Cs4Si3Te3 (Fmm2)

The starting structure is that of Cs2As3 (Fmmm), with As replaced by equal parts of Si and Te in one ordered arrangement.

r2SCAN: meta-GGA DFT (VASP), gave the structure
PBEsol: plane-wave DFT (GPAW), relaxed for itself
PET-OMAD-S: machine-learned potential, relaxed for itself

Computing times, on virtual CPUs of a shared Intel Xeon server
Method | k-points | One run
r2SCAN (VASP) | 5×5×5 | not given
r2SCAN (GPAW) | 5×5×5 | 14 min on 8 CPUs
PBEsol (GPAW) | 5×5×5 | 3 min on 4 CPUs
LAK (VASP) | 5×5×5 | not given
PET-OMAD-S | n/a | under 1 s on 1 CPU
One run is the wall time to compute the 10-atom cell from scratch, at fixed geometry with those k-points, plus any analysis of its bands, orbitals and charges, which differs between methods.

A machine-learned potential finds that this structure, once disturbed, distorts and gains at least 36 meV per atom. The density of states is a broadened average over interpolated bands, and can be 20% or more from the value at the Fermi level itself.

The crystal is orthorhombic (Fmm2). Its primitive cell in fractional coordinates:
a, b, c = 10.094, 9.56, 7.264 Å; α, β, γ = 72.28°, 64.45°, 43.27°
Si 0.8862 0.3125 0.1138
Si 0.3125 0.8862 0.6875
Si 0.1734 0.1734 0.8266
Te 0.7137 0.1873 0.2863
Te 0.1873 0.7137 0.8127
Te 0.6615 0.6615 0.3385
Cs 0.7727 0.7727 0.7273
Cs 0.2727 0.2727 0.2273
Cs 0.7496 0.2703 0.7297
Cs 0.2703 0.7496 0.2504

At 0 K, PET-OMAD-S finds a vibration that is very soft or unstable.

Property | r2SCAN | PBEsol | PET-OMAD-S
Formation energy (eV/atom) | −0.475 | −0.364 | −0.366
Volume per atom (Å³) | 43.34 | 41.00 | 40.41
Density of states at E_F (states/eV per atom) | 0.30 | 0.30 | n/a

It has no band gap in r2SCAN, and the states at the Fermi level are mainly Si p and Te p.